Relaxed structures: PtAgCu2

In PtAgCu2, every Pt atom was replaced by Ru or Ir. Each began in the structure of PtAgCu2, and the atoms and the lattice relaxed within its symmetry.

PtAgCu2 (I-4m2), relaxed in PBE (SIESTA):
{"group": "I-4m2", "cell": {"a": 3.829, "c": 7.896}, "sites": [["Ag", "2d", 0, 0.5, 0.75], ["Cu", "2b", 0, 0, 0.5], ["Cu", "2c", 0, 0.5, 0.25], ["Pt", "2a", 0, 0, 0]]}

IrAgCu2 (I-4m2), relaxed in r2SCAN (our DFT code):
{"group": "I-4m2", "cell": {"a": 3.718, "c": 7.907}, "sites": [["Ag", "2d", 0, 0.5, 0.75], ["Cu", "2b", 0, 0, 0.5], ["Cu", "2c", 0, 0.5, 0.25], ["Ir", "2a", 0, 0, 0]]}

IrAgCu2 (I-4m2), relaxed in PBE (SIESTA):
{"group": "I-4m2", "cell": {"a": 3.77, "c": 7.986}, "sites": [["Ag", "2d", 0, 0.5, 0.75], ["Cu", "2b", 0, 0, 0.5], ["Cu", "2c", 0, 0.5, 0.25], ["Ir", "2a", 0, 0, 0]]}
